Computed properties of Pd6CuAu (P2/m)

Pd6CuAu was derived from Ni3Cu (C2/m) by making a 1 + 1 superlattice of Cu and Au (010) planes ({110} on the underlying cubic axes), then replacing Ni by Pd.

Method
The geometry is from r2SCAN (VASP, 500 eV cutoff) under symmetry constraints. Values from PBEsol (VASP) and the machine-learned potential PET-OMat-S follow a separate relaxation.

Computing times, on virtual CPUs of a shared Intel Xeon server
Method | k-points | One run
r2SCAN (VASP) | 14×9×5 | not given
r2SCAN (GPAW) | 14×9×5 | 21 min on 8 CPUs
PBEsol (VASP) | 14×9×5 | not given
LAK (VASP) | 14×9×5 | not given
PET-OMat-S | n/a | under 1 s on 1 CPU
PBEsol+DMFT (w2dynamics) | 12×8×4 | not given
One run is the wall time to compute the 8-atom cell from scratch, at fixed geometry with those k-points, plus any analysis of its bands, orbitals and charges, which differs between methods. DMFT's k-points and times are for primitive cells, which can have fewer atoms, and one run covers its bands and all the iterations of its loop.

The density of states is a broadened average over interpolated bands, and can be 20% or more from the value at the Fermi level itself.

Structure
The crystal is monoclinic (P2/m). Its primitive cell in POSCAR format:
Pd6CuAu
1.0
0 0 2.7651
4.7884 0.0165 0
-1.5568 9.0219 0
Pd Au Cu
6 1 1
Direct
0 0 0
0.5 0 0.5
0 0.7448 0.2391
0.5 0.7517 0.7568
0 0.2552 0.7609
0.5 0.2483 0.2432
0 0.5 0.5
0.5 0.5 0

Stability
At 0 K, PET-OMat-S finds no imaginary vibration in a supercell of 64 atoms.

Properties
Method | Formation energy (eV/atom) | Volume per atom (Å³) | Bulk modulus (GPa) | Density of states at E_F (states/eV per atom)
r2SCAN | −0.044 | 14.94 | n/a | 1.42
PBEsol | −0.035 | 14.51 | n/a | 1.48
PET-OMat-S | −0.053 | 15.27 | 154 | n/a

It has no band gap in r2SCAN, and the states at the Fermi level are mainly Pd d. Dynamical mean-field theory (PBEsol+DMFT in w2dynamics; U = 5.1 eV and J = 0.7 eV on Pd d) describes the paramagnet at 600 K. Such results depend on U and J. The paramagnet is a Fermi liquid. It has a mass enhancement of 1.2 and no large unscreened d moment.